Relaxed structures: Ga3Al5Sb8

The amount of Si in Ga3Al5Sb8 was varied, by putting it in place of one Ga atom (site 2 of 3) in cells of 48 and 32 atoms. In each cell the atoms and the lattice relaxed.

Ga3Al5Sb8 (R3m), relaxed in r2SCAN+D3(BJ):
{"group": "R3m", "cell": {"a": 4.336, "c": 84.914}, "sites": [["Al", "3a", 0, 0, 0.0001], ["Al", "3a", 0, 0, 0.1252], ["Al", "3a", 0, 0, 0.2497], ["Al", "3a", 0, 0, 0.6249], ["Al", "3a", 0, 0, 0.75], ["Ga", "3a", 0, 0, 0.3751], ["Ga", "3a", 0, 0, 0.5002], ["Ga", "3a", 0, 0, 0.8748], ["Sb", "3a", 0, 0, 0.0314], ["Sb", "3a", 0, 0, 0.1565], ["Sb", "3a", 0, 0, 0.2811], ["Sb", "3a", 0, 0, 0.4062], ["Sb", "3a", 0, 0, 0.5312], ["Sb", "3a", 0, 0, 0.6563], ["Sb", "3a", 0, 0, 0.7813], ["Sb", "3a", 0, 0, 0.906]]}

Ga3Al5Sb8 (R3m), relaxed in HSE06:
{"group": "R3m", "cell": {"a": 4.357, "c": 85.274}, "sites": [["Al", "3a", 0, 0, 0.25], ["Al", "3a", 0, 0, 0.3751], ["Al", "3a", 0, 0, 0.7502], ["Al", "3a", 0, 0, 0.8749], ["Al", "3a", 0, 0, 0.9999], ["Ga", "3a", 0, 0, 0.1251], ["Ga", "3a", 0, 0, 0.4999], ["Ga", "3a", 0, 0, 0.625], ["Sb", "3a", 0, 0, 0.0939], ["Sb", "3a", 0, 0, 0.2187], ["Sb", "3a", 0, 0, 0.3437], ["Sb", "3a", 0, 0, 0.4687], ["Sb", "3a", 0, 0, 0.5938], ["Sb", "3a", 0, 0, 0.7188], ["Sb", "3a", 0, 0, 0.8436], ["Sb", "3a", 0, 0, 0.9686]]}

Si substituting for Ga (site 2 of 3) in Ga3Al5Sb8 (R3m), 11.1% Si, relaxed in r2SCAN:
48
Lattice="-6.5561 -3.7852 -0.0031 -0.0037 -7.564 -0.0015 2.1957 1.2677 28.3857" pbc="T T T"
Sb -4.372 -5.044 0.878
Sb -0.002 -5.042 0.883
Sb -2.185 -1.262 0.879
Al -4.371 -5.044 3.55
Al -0.001 -5.042 3.558
Al -2.184 -1.261 3.552
Sb -2.189 -6.305 4.448
Sb -4.367 -2.524 4.448
Sb 0 -2.518 4.45
Al -2.19 -6.306 7.122
Al -4.364 -2.525 7.123
Al 0.001 -2.515 7.124
Sb -4.378 -7.569 8.009
Sb -0.001 -7.553 8.01
Sb -2.176 -3.786 8.01
Ga -4.362 -7.559 10.669
Ga -2.187 -3.776 10.669
Ga 0.005 -0.004 10.671
Sb -4.366 -5.041 11.509
Sb -2.179 -1.259 11.511
Sb 0.003 -5.039 11.558
Ga -4.37 -5.039 14.146
Ga -2.18 -1.263 14.147
Si -0.002 -5.042 14.191
Sb -4.38 -10.071 15.04
Sb -2.175 -6.297 15.039
Sb 0.01 -2.534 15.043
Al -4.383 -10.075 17.728
Al -2.169 -6.294 17.727
Al 0.005 -2.535 17.731
Sb -4.358 -7.557 18.612
Sb -2.189 -3.775 18.61
Sb 0.006 -0.006 18.612
Al -4.363 -7.56 21.303
Al -2.181 -3.777 21.302
Al 0.008 0.002 21.303
Sb -4.364 -5.039 22.179
Sb 0.006 -5.038 22.172
Sb -2.177 -1.257 22.181
Ga -4.363 -5.039 24.845
Ga 0.006 -5.038 24.841
Ga -2.175 -1.257 24.846
Sb -4.365 -10.081 25.697
Sb -2.178 -6.299 25.699
Sb 0.009 -2.517 25.7
Al -2.178 -6.299 28.371
Al 2.192 -6.295 28.373
Al 0.01 -2.516 28.373

Si substituting for Ga (site 2 of 3) in Ga3Al5Sb8 (R3m), 11.1% Si, relaxed in PBEsol:
48
Lattice="-6.5337 -3.7723 -0.0036 -0.0044 -7.5369 -0.0018 2.19 1.2644 28.2906" pbc="T T T"
Sb -4.357 -5.027 0.873
Sb -0.002 -5.024 0.881
Sb -2.178 -1.258 0.875
Al -4.356 -5.026 3.537
Al -0.001 -5.024 3.547
Al -2.176 -1.257 3.539
Sb -2.181 -6.282 4.433
Sb -4.351 -2.515 4.434
Sb 0.001 -2.508 4.436
Al -2.184 -6.284 7.099
Al -4.347 -2.516 7.099
Al 0.002 -2.504 7.101
Sb -4.364 -7.543 7.985
Sb -0.001 -7.524 7.985
Sb -2.166 -3.773 7.985
Ga -4.346 -7.532 10.635
Ga -2.178 -3.763 10.635
Ga 0.007 -0.002 10.637
Sb -4.35 -5.022 11.469
Sb 0.004 -5.02 11.52
Sb -2.17 -1.254 11.471
Ga -4.354 -5.02 14.097
Si -0.002 -5.024 14.142
Ga -2.17 -1.259 14.099
Sb -4.367 -10.032 14.987
Sb -2.165 -6.273 14.987
Sb 0.012 -2.528 14.991
Al -4.371 -10.038 17.667
Al -2.161 -6.27 17.666
Al 0.005 -2.529 17.671
Sb -2.184 -3.76 18.547
Sb 0.006 -0.009 18.549
Sb -4.341 -7.529 18.55
Al -4.347 -7.532 21.231
Al -2.173 -3.763 21.229
Al 0.009 0.002 21.231
Sb -4.348 -5.021 22.107
Sb 0.006 -5.019 22.098
Sb -2.168 -1.252 22.109
Ga -4.347 -5.02 24.762
Ga 0.007 -5.019 24.757
Ga -2.167 -1.252 24.764
Sb -4.35 -10.044 25.607
Sb -2.17 -6.276 25.61
Sb 0.01 -2.507 25.611
Al -2.169 -6.275 28.274
Al 2.185 -6.271 28.276
Al 0.012 -2.507 28.276

Si substituting for Ga (site 2 of 3) in Ga3Al5Sb8 (R3m), 11.1% Si, relaxed in r2SCAN+D3(BJ):
48
Lattice="-6.5242 -3.7668 -0.0035 -0.0037 -7.5272 -0.0017 2.1864 1.2623 28.2245" pbc="T T T"
Sb -4.351 -5.02 0.872
Sb -0.002 -5.018 0.879
Sb -2.174 -1.256 0.874
Al -4.35 -5.02 3.532
Al -0.002 -5.018 3.54
Al -2.174 -1.255 3.533
Sb -2.178 -6.274 4.425
Sb -4.346 -2.512 4.425
Sb 0 -2.506 4.427
Al -2.181 -6.276 7.086
Al -4.343 -2.513 7.086
Al 0.001 -2.503 7.088
Sb -4.358 -7.533 7.968
Sb -0.001 -7.516 7.968
Sb -2.165 -3.768 7.968
Ga -4.341 -7.523 10.614
Ga -2.176 -3.758 10.613
Ga 0.005 -0.004 10.615
Sb -4.345 -5.016 11.444
Sb -2.168 -1.253 11.446
Sb 0.003 -5.015 11.493
Ga -4.348 -5.014 14.066
Si -0.001 -5.017 14.113
Ga -2.168 -1.256 14.068
Sb -4.356 -10.023 14.95
Sb -2.165 -6.267 14.949
Sb 0.01 -2.519 14.953
Al -4.36 -10.025 17.624
Al -2.158 -6.262 17.623
Al 0.006 -2.522 17.627
Sb -4.335 -7.52 18.502
Sb -2.177 -3.756 18.5
Sb 0.007 -0.006 18.502
Al -4.34 -7.522 21.178
Al -2.169 -3.758 21.178
Al 0.01 0.003 21.179
Sb 0.007 -5.013 22.043
Sb -4.341 -5.014 22.05
Sb -2.164 -1.25 22.052
Ga -4.34 -5.013 24.701
Ga 0.008 -5.012 24.697
Ga -2.163 -1.25 24.703
Sb -4.342 -10.031 25.548
Sb -2.166 -6.267 25.55
Sb 0.011 -2.503 25.551
Al -2.166 -6.267 28.209
Al 2.182 -6.264 28.211
Al 0.011 -2.503 28.211

Si substituting for Ga (site 2 of 3) in Ga3Al5Sb8 (R3m), 11.1% Si, relaxed in HSE06:
48
Lattice="-6.5486 -3.7808 0 0.0006 -7.5627 0 2.1833 1.2605 28.3756" pbc="T T T"
Sb -4.366 -5.041 0.881
Sb 0 -5.042 0.886
Sb -2.183 -1.261 0.881
Al -4.365 -5.041 3.552
Al 0.001 -5.042 3.557
Al -2.183 -1.26 3.552
Sb -2.185 -6.303 4.445
Sb -4.364 -2.522 4.445
Sb 0 -2.519 4.445
Al -2.187 -6.305 7.116
Al -4.361 -2.523 7.116
Al 0 -2.515 7.116
Sb -4.374 -7.567 8.002
Sb 0.001 -7.553 8.001
Sb -2.174 -3.786 8.001
Ga -4.359 -7.559 10.665
Ga -2.188 -3.778 10.665
Ga 0 -0.007 10.665
Sb -4.365 -5.041 11.508
Sb -2.183 -1.26 11.508
Sb 0 -5.042 11.561
Ga -4.365 -5.041 14.147
Ga -2.182 -1.26 14.147
Si 0.001 -5.042 14.188
Sb -4.386 -10.071 15.042
Sb -2.162 -6.29 15.042
Sb 0 -2.545 15.042
Al -4.381 -10.074 17.728
Al -2.166 -6.293 17.729
Al 0.001 -2.539 17.728
Sb -4.355 -7.556 18.608
Sb -2.192 -3.775 18.608
Sb 0 -0.011 18.608
Al -4.362 -7.561 21.295
Al -2.185 -3.779 21.294
Al 0 -0.003 21.294
Sb -4.365 -5.041 22.172
Sb 0.001 -5.042 22.163
Sb -2.182 -1.26 22.172
Ga -4.365 -5.041 24.84
Ga 0.001 -5.042 24.834
Ga -2.182 -1.26 24.84
Sb -4.366 -10.083 25.698
Sb -2.182 -6.302 25.698
Sb 0.001 -2.522 25.698
Al -2.182 -6.302 28.369
Al 2.184 -6.301 28.369
Al 0.001 -2.521 28.369

Si substituting for Ga (site 2 of 3) in Ga3Al5Sb8 (R3m), 16.7% Si, relaxed in r2SCAN:
32
Lattice="-2.1896 -3.7925 0 -4.3791 0 0 2.1893 1.264 -56.4005" pbc="T T T"
Sb -0.001 -0.001 -55.602
Al -0.001 -0.001 -52.925
Sb -2.191 -1.265 -52.04
Al -2.19 -1.265 -49.361
Sb -4.38 -2.529 -48.485
Ga -4.38 -2.529 -45.822
Sb -0.001 0 -44.959
Ga 0 0 -42.305
Sb -2.19 -1.264 -41.433
Al -2.19 -1.264 -38.76
Sb -4.379 -2.528 -37.875
Al -4.379 -2.528 -35.198
Sb 0 0 -34.321
Ga 0 0 -31.663
Sb -2.189 -1.264 -30.797
Al -2.189 -1.264 -28.127
Sb -4.379 -2.528 -27.239
Al -4.379 -2.528 -24.568
Sb 0.001 0 -23.678
Al 0 0 -21.006
Sb -2.189 -1.264 -20.125
Ga -2.189 -1.264 -17.465
Sb -4.379 -2.528 -16.652
Si -4.379 -2.528 -14.064
Sb 0 0 -13.402
Al 0 0 -10.708
Sb -2.19 -1.264 -9.84
Al -2.19 -1.264 -7.15
Sb -4.38 -2.529 -6.281
Ga -4.38 -2.529 -3.614
Sb -0.001 0 -2.759
Al -0.001 0 -0.084

Si substituting for Ga (site 2 of 3) in Ga3Al5Sb8 (R3m), 16.7% Si, relaxed in PBEsol:
32
Lattice="-2.1827 -3.7805 0 -4.3653 0 0 2.1825 1.26 -56.1648" pbc="T T T"
Sb -0.001 -0.001 -55.372
Al -0.001 -0.001 -52.704
Sb -2.184 -1.261 -51.824
Al -2.184 -1.261 -49.154
Sb -4.366 -2.521 -48.28
Ga -4.366 -2.521 -45.627
Sb -0.001 0 -44.771
Ga 0 0 -42.127
Sb -2.183 -1.26 -41.263
Al -2.183 -1.26 -38.598
Sb -4.365 -2.52 -37.718
Al -4.365 -2.52 -35.05
Sb 0 0 -34.175
Ga 0.001 0 -31.528
Sb -2.182 -1.26 -30.67
Al -2.182 -1.26 -28.008
Sb -4.364 -2.52 -27.124
Al -4.364 -2.52 -24.461
Sb 0.001 0 -23.576
Al 0.001 0 -20.912
Sb -2.182 -1.26 -20.035
Ga -2.182 -1.26 -17.385
Sb -4.365 -2.52 -16.584
Si -4.365 -2.52 -14.003
Sb 0 0 -13.352
Al 0 0 -10.667
Sb -2.183 -1.26 -9.804
Al -2.183 -1.261 -7.124
Sb -4.366 -2.521 -6.257
Ga -4.366 -2.521 -3.601
Sb -0.001 -0.001 -2.752
Al -0.001 -0.001 -0.086

Si substituting for Ga (site 2 of 3) in Ga3Al5Sb8 (R3m), 16.7% Si, relaxed in r2SCAN+D3(BJ):
32
Lattice="-2.1788 -3.7738 0 -4.3576 0 0 2.1784 1.2577 -56.0925" pbc="T T T"
Sb -0.001 -0.001 -55.302
Al -0.001 -0.001 -52.638
Sb -2.18 -1.259 -51.758
Al -2.18 -1.258 -49.092
Sb -4.359 -2.516 -48.22
Ga -4.358 -2.516 -45.571
Sb -0.001 0 -44.715
Ga 0 0 -42.075
Sb -2.179 -1.258 -41.208
Al -2.179 -1.258 -38.548
Sb -4.358 -2.516 -37.669
Al -4.358 -2.516 -35.005
Sb 0 0 -34.132
Ga 0 0 -31.488
Sb -2.178 -1.258 -30.627
Al -2.178 -1.258 -27.971
Sb -4.357 -2.516 -27.087
Al -4.357 -2.516 -24.429
Sb 0 0 -23.544
Al 0 0 -20.884
Sb -2.178 -1.258 -20.009
Ga -2.179 -1.258 -17.363
Sb -4.358 -2.516 -16.561
Si -4.357 -2.516 -13.984
Sb 0 0 -13.332
Al 0 0 -10.653
Sb -2.179 -1.258 -9.791
Al -2.179 -1.258 -7.115
Sb -4.358 -2.516 -6.252
Ga -4.358 -2.516 -3.599
Sb -0.001 0 -2.749
Al -0.001 0 -0.087
